Computed properties of Fe5CoNi (Cm)

The starting structure is that of Fe (Fm-3m), with 1/7 of the Fe replaced by Co and 1/7 of the Fe replaced by Ni in one ordered arrangement.

The geometry is from r2SCAN (VASP, 450 eV cutoff) under symmetry constraints. Single-point runs followed with WC (GPAW). Values from PBEsol (VASP) and the machine-learned potential PET-OMat-S follow a separate relaxation.

Computing times, on virtual CPUs of a shared Intel Xeon server
Method | k-points | One run
r2SCAN (VASP) | 14×14×6 | not given
PBEsol (VASP) | 14×14×6 | not given
WC (GPAW) | 14×14×6 | 11 min on 8 CPUs
PET-OMat-S | n/a | under 1 s on 1 CPU
PBEsol+DMFT (w2dynamics) | 12×12×6 | not given
One run is the wall time to compute the 7-atom cell from scratch, at fixed geometry with those k-points, plus any analysis of its bands, orbitals and charges, which differs between methods. DMFT's k-points and times are for primitive cells, which can have fewer atoms, and one run covers its bands and all the iterations of its loop.

r2SCAN tends to overstate a metal's moments. The density of states is a broadened average over interpolated bands, and can be 20% or more from the value at the Fermi level itself. Bulk Fe5CoNi was computed with parallel spins. At its relaxed geometry under PBEsol, one antiparallel start ends about 230 meV per magnetic atom higher, and no other order was tried.

The crystal is monoclinic, Cm (No. 8), with a = 9.062 Å, b = 2.842 Å, c = 6.338 Å, β = 98.7°. Its sites are Fe 2a (0.001, 0, 0.997), 2a (0.859, 0, 0.573), 2a (0.283, 0, 0.857), 2a (0.714, 0, 0.143), 2a (0.143, 0, 0.431); Co 2a (0.570, 0, 0.712); Ni 2a (0.430, 0, 0.286).

Property | r2SCAN | PBEsol | PET-OMat-S | WC
Formation energy (eV/atom) | −0.092 | 0.022 | −0.004 | n/a
Spin moment per atom (μB) | 2.37 | 2.17 | n/a | 2.21
Volume per atom (Å³) | 11.53 | 11.05 | 11.55 | n/a
Bulk modulus (GPa) | n/a | n/a | 166 | n/a
Density of states at E_F (states/eV per atom) | 0.63 | 0.91 | n/a | 0.89

It has no band gap in r2SCAN, and the states at the Fermi level are mainly Fe d and Ni d. Dynamical mean-field theory (PBEsol+DMFT in w2dynamics; U = 7.3 eV and J = 0.88 eV on Co d; U = 6.6 eV and J = 0.82 eV on Fe d; U = 8.5 eV and J = 0.93 eV on Ni d) describes the paramagnet at 600 K. Such results depend on U and J. The paramagnet is a bad metal, in which d electrons of Fe scatter too strongly to form quasiparticles, so it has no mass enhancement. It has unscreened d moments of up to 2.2 μB.

At 0 K, PET-OMat-S finds no imaginary vibration in a supercell of 56 atoms.